Relaxed structures: ZnGa3Al12

In ZnGa3Al12, one Al atom in 24 (site 3 of 5) was replaced by Ge, Cd or In. All runs used one cell of 32 atoms, in which the atoms and the lattice relaxed.

ZnGa3Al12 (P4/mmm), relaxed in r2SCAN:
{"group": "P4/mmm", "cell": {"a": 3.947, "c": 16.483}, "sites": [["Al", "1c", 0.5, 0.5, 0], ["Al", "1d", 0.5, 0.5, 0.5], ["Al", "2h", 0.5, 0.5, 0.2474], ["Al", "4i", 0, 0.5, 0.1213], ["Al", "4i", 0, 0.5, 0.374], ["Ga", "1b", 0, 0, 0.5], ["Ga", "2g", 0, 0, 0.2483], ["Zn", "1a", 0, 0, 0]]}

ZnGa3Al12 (P4/mmm), relaxed in PBEsol:
{"group": "P4/mmm", "cell": {"a": 3.959, "c": 16.581}, "sites": [["Al", "1c", 0.5, 0.5, 0], ["Al", "1d", 0.5, 0.5, 0.5], ["Al", "2h", 0.5, 0.5, 0.2471], ["Al", "4i", 0, 0.5, 0.1211], ["Al", "4i", 0, 0.5, 0.3739], ["Ga", "1b", 0, 0, 0.5], ["Ga", "2g", 0, 0, 0.2479], ["Zn", "1a", 0, 0, 0]]}

ZnGa3Al12 (P4/mmm), relaxed in r2SCAN+SOC:
{"group": "P4/mmm", "cell": {"a": 3.946, "c": 16.482}, "sites": [["Al", "1c", 0.5, 0.5, 0], ["Al", "1d", 0.5, 0.5, 0.5], ["Al", "2h", 0.5, 0.5, 0.2474], ["Al", "4i", 0, 0.5, 0.1213], ["Al", "4i", 0, 0.5, 0.3739], ["Ga", "1b", 0, 0, 0.5], ["Ga", "2g", 0, 0, 0.2483], ["Zn", "1a", 0, 0, 0]]}

ZnGa3Al12 (P4/mmm), relaxed in HSE06:
{"group": "P4/mmm", "cell": {"a": 3.977, "c": 16.704}, "sites": [["Al", "1c", 0.5, 0.5, 0], ["Al", "1d", 0.5, 0.5, 0.5], ["Al", "2h", 0.5, 0.5, 0.2472], ["Al", "4i", 0, 0.5, 0.1213], ["Al", "4i", 0, 0.5, 0.3738], ["Ga", "1b", 0, 0, 0.5], ["Ga", "2g", 0, 0, 0.2479], ["Zn", "1a", 0, 0, 0]]}

Ge substituting for Al (site 3 of 5) in ZnGa3Al12 (P4/mmm), 1 in 24, relaxed in r2SCAN:
{"group": "I4mm", "cell": {"a": 5.589, "c": 33.083}, "sites": [["Al", "2a", 0, 0, 0.0005], ["Al", "2a", 0, 0, 0.1239], ["Al", "2a", 0, 0, 0.2502], ["Al", "2a", 0, 0, 0.5001], ["Al", "2a", 0, 0, 0.6238], ["Al", "2a", 0, 0, 0.7496], ["Al", "2a", 0, 0, 0.8764], ["Al", "8c", 0.2485, 0.2485, 0.9403], ["Al", "8c", 0.2486, 0.2486, 0.8122], ["Al", "8c", 0.2498, 0.2498, 0.6867], ["Al", "8c", 0.25, 0.25, 0.5608], ["Ga", "4b", 0, 0.5, 0.124], ["Ga", "4b", 0, 0.5, 0.2493], ["Ga", "4b", 0, 0.5, 0.3755], ["Ge", "2a", 0, 0, 0.3768], ["Zn", "4b", 0, 0.5, 0.0007]]}

Ge substituting for Al (site 3 of 5) in ZnGa3Al12 (P4/mmm), 1 in 24, relaxed in PBEsol:
{"group": "I4mm", "cell": {"a": 5.603, "c": 33.319}, "sites": [["Al", "2a", 0, 0, 0.0005], ["Al", "2a", 0, 0, 0.1235], ["Al", "2a", 0, 0, 0.2502], ["Al", "2a", 0, 0, 0.5001], ["Al", "2a", 0, 0, 0.6235], ["Al", "2a", 0, 0, 0.7497], ["Al", "2a", 0, 0, 0.8766], ["Al", "8c", 0.2486, 0.2486, 0.9404], ["Al", "8c", 0.2489, 0.2489, 0.8123], ["Al", "8c", 0.2499, 0.2499, 0.6867], ["Al", "8c", 0.2499, 0.2499, 0.5606], ["Ga", "4b", 0, 0.5, 0.1237], ["Ga", "4b", 0, 0.5, 0.2493], ["Ga", "4b", 0, 0.5, 0.3759], ["Ge", "2a", 0, 0, 0.3769], ["Zn", "4b", 0, 0.5, 0.0007]]}

Ge substituting for Al (site 3 of 5) in ZnGa3Al12 (P4/mmm), 1 in 24, relaxed in r2SCAN+SOC:
{"group": "I4mm", "cell": {"a": 5.589, "c": 33.079}, "sites": [["Al", "2a", 0, 0, 0.0006], ["Al", "2a", 0, 0, 0.1237], ["Al", "2a", 0, 0, 0.2502], ["Al", "2a", 0, 0, 0.5001], ["Al", "2a", 0, 0, 0.6237], ["Al", "2a", 0, 0, 0.7496], ["Al", "2a", 0, 0, 0.8764], ["Al", "8c", 0.2484, 0.2484, 0.9404], ["Al", "8c", 0.2487, 0.2487, 0.8121], ["Al", "8c", 0.2498, 0.2498, 0.5608], ["Al", "8c", 0.2499, 0.2499, 0.6867], ["Ga", "4b", 0, 0.5, 0.1239], ["Ga", "4b", 0, 0.5, 0.2492], ["Ga", "4b", 0, 0.5, 0.3756], ["Ge", "2a", 0, 0, 0.3769], ["Zn", "4b", 0, 0.5, 0.0007]]}

Ge substituting for Al (site 3 of 5) in ZnGa3Al12 (P4/mmm), 1 in 24, relaxed in HSE06:
{"group": "I4mm", "cell": {"a": 5.63, "c": 33.546}, "sites": [["Al", "2a", 0, 0, 0.0005], ["Al", "2a", 0, 0, 0.1237], ["Al", "2a", 0, 0, 0.2503], ["Al", "2a", 0, 0, 0.5002], ["Al", "2a", 0, 0, 0.6237], ["Al", "2a", 0, 0, 0.7497], ["Al", "2a", 0, 0, 0.8765], ["Al", "8c", 0.2486, 0.2486, 0.9402], ["Al", "8c", 0.2489, 0.2489, 0.8122], ["Al", "8c", 0.2498, 0.2498, 0.6867], ["Al", "8c", 0.25, 0.25, 0.0607], ["Ga", "4b", 0, 0.5, 0.1238], ["Ga", "4b", 0, 0.5, 0.2493], ["Ga", "4b", 0, 0.5, 0.3756], ["Ge", "2a", 0, 0, 0.3772], ["Zn", "4b", 0, 0.5, 0.0006]]}

Cd substituting for Al (site 3 of 5) in ZnGa3Al12 (P4/mmm), 1 in 24, relaxed in r2SCAN:
{"group": "I4mm", "cell": {"a": 5.607, "c": 33.135}, "sites": [["Al", "2a", 0, 0, 0.0014], ["Al", "2a", 0, 0, 0.1237], ["Al", "2a", 0, 0, 0.2498], ["Al", "2a", 0, 0, 0.5003], ["Al", "2a", 0, 0, 0.6236], ["Al", "2a", 0, 0, 0.7487], ["Al", "2a", 0, 0, 0.8765], ["Al", "8c", 0.2467, 0.2467, 0.9408], ["Al", "8c", 0.2469, 0.2469, 0.8117], ["Al", "8c", 0.2496, 0.2496, 0.5611], ["Al", "8c", 0.2498, 0.2498, 0.1865], ["Cd", "2a", 0, 0, 0.3768], ["Ga", "4b", 0, 0.5, 0.124], ["Ga", "4b", 0, 0.5, 0.249], ["Ga", "4b", 0, 0.5, 0.3757], ["Zn", "4b", 0, 0.5, 0.0008]]}

Cd substituting for Al (site 3 of 5) in ZnGa3Al12 (P4/mmm), 1 in 24, relaxed in PBEsol:
{"group": "I4mm", "cell": {"a": 5.629, "c": 33.242}, "sites": [["Al", "2a", 0, 0, 0.0012], ["Al", "2a", 0, 0, 0.1235], ["Al", "2a", 0, 0, 0.25], ["Al", "2a", 0, 0, 0.5], ["Al", "2a", 0, 0, 0.6236], ["Al", "2a", 0, 0, 0.7489], ["Al", "2a", 0, 0, 0.8766], ["Al", "8c", 0.2471, 0.2471, 0.9406], ["Al", "8c", 0.2472, 0.2472, 0.8121], ["Al", "8c", 0.2495, 0.2495, 0.5608], ["Al", "8c", 0.2498, 0.2498, 0.1865], ["Cd", "2a", 0, 0, 0.3768], ["Ga", "4b", 0, 0.5, 0.1238], ["Ga", "4b", 0, 0.5, 0.2492], ["Ga", "4b", 0, 0.5, 0.3761], ["Zn", "4b", 0, 0.5, 0.0006]]}

Cd substituting for Al (site 3 of 5) in ZnGa3Al12 (P4/mmm), 1 in 24, relaxed in r2SCAN+SOC:
{"group": "I4mm", "cell": {"a": 5.608, "c": 33.128}, "sites": [["Al", "2a", 0, 0, 0.0015], ["Al", "2a", 0, 0, 0.1237], ["Al", "2a", 0, 0, 0.25], ["Al", "2a", 0, 0, 0.5002], ["Al", "2a", 0, 0, 0.6236], ["Al", "2a", 0, 0, 0.7487], ["Al", "2a", 0, 0, 0.8765], ["Al", "8c", 0.2466, 0.2466, 0.9408], ["Al", "8c", 0.2466, 0.2466, 0.8117], ["Al", "8c", 0.2495, 0.2495, 0.561], ["Al", "8c", 0.2497, 0.2497, 0.1865], ["Cd", "2a", 0, 0, 0.3767], ["Ga", "4b", 0, 0.5, 0.1239], ["Ga", "4b", 0, 0.5, 0.2491], ["Ga", "4b", 0, 0.5, 0.3757], ["Zn", "4b", 0, 0.5, 0.0008]]}

Cd substituting for Al (site 3 of 5) in ZnGa3Al12 (P4/mmm), 1 in 24, relaxed in HSE06:
{"group": "I4mm", "cell": {"a": 5.653, "c": 33.551}, "sites": [["Al", "2a", 0, 0, 0.0015], ["Al", "2a", 0, 0, 0.1235], ["Al", "2a", 0, 0, 0.2501], ["Al", "2a", 0, 0, 0.5], ["Al", "2a", 0, 0, 0.6236], ["Al", "2a", 0, 0, 0.7488], ["Al", "2a", 0, 0, 0.8766], ["Al", "8c", 0.2465, 0.2465, 0.9406], ["Al", "8c", 0.2466, 0.2466, 0.8119], ["Al", "8c", 0.2493, 0.2493, 0.561], ["Al", "8c", 0.2497, 0.2497, 0.1865], ["Cd", "2a", 0, 0, 0.3768], ["Ga", "4b", 0, 0.5, 0.1237], ["Ga", "4b", 0, 0.5, 0.2492], ["Ga", "4b", 0, 0.5, 0.3759], ["Zn", "4b", 0, 0.5, 0.0007]]}

In substituting for Al (site 3 of 5) in ZnGa3Al12 (P4/mmm), 1 in 24, relaxed in r2SCAN:
{"group": "I4mm", "cell": {"a": 5.621, "c": 33.209}, "sites": [["Al", "2a", 0, 0, 0.0023], ["Al", "2a", 0, 0, 0.1239], ["Al", "2a", 0, 0, 0.2494], ["Al", "2a", 0, 0, 0.5008], ["Al", "2a", 0, 0, 0.6239], ["Al", "2a", 0, 0, 0.748], ["Al", "2a", 0, 0, 0.8766], ["Al", "8c", 0.2458, 0.2458, 0.9418], ["Al", "8c", 0.2462, 0.2462, 0.8107], ["Al", "8c", 0.2494, 0.2494, 0.5615], ["Al", "8c", 0.2496, 0.2496, 0.1861], ["Ga", "4b", 0, 0.5, 0.1241], ["Ga", "4b", 0, 0.5, 0.2479], ["Ga", "4b", 0, 0.5, 0.3752], ["In", "2a", 0, 0, 0.3769], ["Zn", "4b", 0, 0.5, 0.0016]]}

In substituting for Al (site 3 of 5) in ZnGa3Al12 (P4/mmm), 1 in 24, relaxed in PBEsol:
{"group": "I4mm", "cell": {"a": 5.637, "c": 33.382}, "sites": [["Al", "2a", 0, 0, 0.0022], ["Al", "2a", 0, 0, 0.1236], ["Al", "2a", 0, 0, 0.2495], ["Al", "2a", 0, 0, 0.5007], ["Al", "2a", 0, 0, 0.6238], ["Al", "2a", 0, 0, 0.748], ["Al", "2a", 0, 0, 0.8768], ["Al", "8c", 0.2461, 0.2461, 0.9419], ["Al", "8c", 0.2463, 0.2463, 0.8108], ["Al", "8c", 0.2493, 0.2493, 0.5613], ["Al", "8c", 0.2496, 0.2496, 0.1861], ["Ga", "4b", 0, 0.5, 0.1238], ["Ga", "4b", 0, 0.5, 0.2479], ["Ga", "4b", 0, 0.5, 0.3757], ["In", "2a", 0, 0, 0.3769], ["Zn", "4b", 0, 0.5, 0.0016]]}

In substituting for Al (site 3 of 5) in ZnGa3Al12 (P4/mmm), 1 in 24, relaxed in r2SCAN+SOC:
{"group": "I4mm", "cell": {"a": 5.619, "c": 33.2}, "sites": [["Al", "2a", 0, 0, 0.0023], ["Al", "2a", 0, 0, 0.1239], ["Al", "2a", 0, 0, 0.2495], ["Al", "2a", 0, 0, 0.5008], ["Al", "2a", 0, 0, 0.6239], ["Al", "2a", 0, 0, 0.748], ["Al", "2a", 0, 0, 0.8766], ["Al", "8c", 0.2458, 0.2458, 0.9418], ["Al", "8c", 0.2462, 0.2462, 0.8107], ["Al", "8c", 0.2494, 0.2494, 0.5615], ["Al", "8c", 0.2496, 0.2496, 0.1862], ["Ga", "4b", 0, 0.5, 0.124], ["Ga", "4b", 0, 0.5, 0.2479], ["Ga", "4b", 0, 0.5, 0.3752], ["In", "2a", 0, 0, 0.3769], ["Zn", "4b", 0, 0.5, 0.0016]]}

In substituting for Al (site 3 of 5) in ZnGa3Al12 (P4/mmm), 1 in 24, relaxed in HSE06:
{"group": "I4mm", "cell": {"a": 5.665, "c": 33.63}, "sites": [["Al", "2a", 0, 0, 0.0024], ["Al", "2a", 0, 0, 0.1238], ["Al", "2a", 0, 0, 0.2497], ["Al", "2a", 0, 0, 0.5007], ["Al", "2a", 0, 0, 0.6239], ["Al", "2a", 0, 0, 0.7482], ["Al", "2a", 0, 0, 0.8769], ["Al", "8c", 0.2457, 0.2457, 0.9418], ["Al", "8c", 0.2462, 0.2462, 0.8107], ["Al", "8c", 0.2493, 0.2493, 0.5615], ["Al", "8c", 0.2496, 0.2496, 0.1862], ["Ga", "4b", 0, 0.5, 0.1238], ["Ga", "4b", 0, 0.5, 0.2478], ["Ga", "4b", 0, 0.5, 0.3753], ["In", "2a", 0, 0, 0.3772], ["Zn", "4b", 0, 0.5, 0.0015]]}
